Computed properties of MgMoCu2 (P4/mmm)

This crystal was modelled from MgMoIr2 (P4/mmm) by replacing Ir by Cu.

Structure relaxed by PBEsol in our DFT code. Relaxed separately: the machine-learned potential PET-OMat-S.

Computing times, on virtual CPUs of a shared AMD EPYC server
Method | k-points | One run
PBEsol (our DFT code) | 13×13×5 | 16 s on 1 CPU
r2SCAN (our DFT code) | 13×13×5 | 21 s on 1 CPU
v2-sregTM (VASP) | 13×13×5 | not given
HISS (our DFT code) | 11×11×4 | 53 s on 2 CPUs
HSE06 (our DFT code) | 11×11×4 | 36 s on 2 CPUs
RPA@r2SCAN (VASP) | n/a | not given
PET-OMat-S | n/a | under 1 s on 1 CPU
PBEsol+DMFT (w2dynamics) | 22×22×8 | not given
One run is the wall time to compute the 4-atom cell from scratch, at fixed geometry with those k-points, plus any analysis of its bands, orbitals and charges, which differs between methods. The RPA's time for a cell covers about twenty starts of its program, on the primitive cell and several k-meshes, which count as one run. DMFT's k-points and times are for primitive cells, which can have fewer atoms, and one run covers its bands and all the iterations of its loop.

The plasma energy is the unscreened one, from the bands' slopes on the Fermi surface, which was sampled on a fine grid of its own, and not on the k-mesh. It is not the plasmon's energy, which is shifted by transitions between bands. Among metals that have been measured, Drude fits to optical data mostly come within 10% of such values for simple and noble metals. They are up to about 40% lower for transition metals and their compounds, and lower still for strongly correlated ones. The mean over directions is a root mean square, and can be far from the value in any one direction: here the values in the basal plane and along c differ by a factor of up to 1.7. The product ρλ of resistivity and mean free path follows from the Fermi surface alone, which was sampled on a fine grid of its own, and not on the k-mesh. It assumes one mean free path λ for all electrons, and gives neither ρ nor λ by itself. The smaller it is, the less resistivity a thin film's or wire's surfaces add. As a guide to real films it is rough: among metals that have been measured, fits to resistivity against thickness match it for some, and are larger for most, at times tenfold. The mean over directions is a harmonic one, and can be far from the value in any one direction: here the values in the basal plane and along c differ by a factor of up to 2.5.

data_MgMoCu2
_symmetry_space_group_name_H-M 'P4/mmm'
_symmetry_Int_Tables_number 123
_cell_length_a 2.722
_cell_length_b 2.722
_cell_length_c 7.488
_cell_angle_alpha 90
_cell_angle_beta 90
_cell_angle_gamma 90
loop_
_atom_site_label
_atom_site_fract_x
_atom_site_fract_y
_atom_site_fract_z
Mg1 0 0 0
Mo1 0 0 0.5
Cu1 0.5 0.5 0.2538

Property | PBEsol | PET-OMat-S
Formation energy (eV/atom) | 0.138 | 0.126
Volume per atom (Å³) | 13.88 | 14.32
Drude plasma energy (mean over directions), in eV | 6.03 | n/a
Resistivity times mean free path, ρλ (mean over directions), in 10⁻¹⁶ Ω m² | 10.00 | n/a

It has no band gap in PBEsol. It has none in HISS or HSE06 either. Local-orbital optB88-vdW in the program CP2K has no result, as it failed a test of convergence. Dynamical mean-field theory (PBEsol+DMFT in w2dynamics; U = 3.2 eV and J = 0.53 eV on Mo d) describes the paramagnet at 600 K. Such results depend on U and J. The paramagnet is a Fermi liquid. It has a mass enhancement of 1.1 and no large unscreened d moment.

At 0 K, PBEsol finds an imaginary vibration in a supercell of 576 atoms, which may only come from too few k-points, though PBEsol in the program GPAW finds no imaginary vibration at the zone centre. In PBEsol it is unstable against its elements. The RPA's numerical error is about 5 meV per atom in a crystal with a clear gap and 15 in one without, or at times three times that, so it doesn't resolve smaller differences. In RPA@r2SCAN (VASP), at the PBEsol geometry and so with some strain energy, this crystal's formation energy from the elements is 0.151 eV/atom.